Orthorhombic SbAlPAs from first principles

This crystal was modelled from InAlPAs (Pmm2; itself made from AlAs by substitution) by replacing In by Sb.

How was it computed?
Structure relaxed by PBEsol in the program GPAW. Relaxed separately: the machine-learned potential PET-OMAD-S.

Computing times, on virtual CPUs of a shared server
Method | k-points | One run
PBEsol (GPAW) | 9×9×6 | 1.8 min on 2 CPUs
HSE06 (VASP) | 5×5×4 | not given
PET-OMAD-S | n/a | under 1 s on 1 CPU
One run is the wall time to compute the 4-atom cell from scratch, at fixed geometry with those k-points, plus any analysis of its bands, orbitals and charges, which differs between methods.

The cell's proportions changed by 81% as it relaxed. A machine-learned potential finds that this structure, once disturbed, distorts and gains at least 56 meV per atom. The density of states is a broadened average over interpolated bands, and can be 20% or more from the value at the Fermi level itself. The formation energy's elemental references include orthorhombic P. The Fermi velocity is from interpolated bands, which at times puts it 10 to 20% too low.

Where are the atoms?
data_SbAlPAs
_symmetry_space_group_name_H-M 'Pmm2'
_symmetry_Int_Tables_number 25
_cell_length_a 3.909
_cell_length_b 5.283
_cell_length_c 4.106
_cell_angle_alpha 90
_cell_angle_beta 90
_cell_angle_gamma 90
loop_
_atom_site_label
_atom_site_fract_x
_atom_site_fract_y
_atom_site_fract_z
Al1 0.5 0.5 0.4596
P1 0 0.5 0.8171
As1 0.5 0 0.3322
Sb1 0 0 0.8911

What is known of its stability?
At 0 K, PBEsol finds no imaginary vibration at the zone centre, though PET-OMAD-S finds it unstable, with imaginary vibration in a supercell of 32 atoms (down to 40i cm⁻¹).

What does the calculation predict?
Property | PBEsol | PET-OMAD-S
Formation energy (eV/atom) | −0.054 | −0.052
Volume per atom (Å³) | 21.20 | 21.39
Bulk modulus (GPa) | n/a | 52
Density of states at E_F (states/eV per atom) | 0.24 | n/a
Highest phonon at Γ (cm⁻¹) | 313 | 334
Mean Fermi velocity (10⁵ m/s) | 6.4 | n/a

It has no band gap in PBEsol. Local-orbital BLYP in the program SIESTA has no result, as it relaxes the crystal to another structure.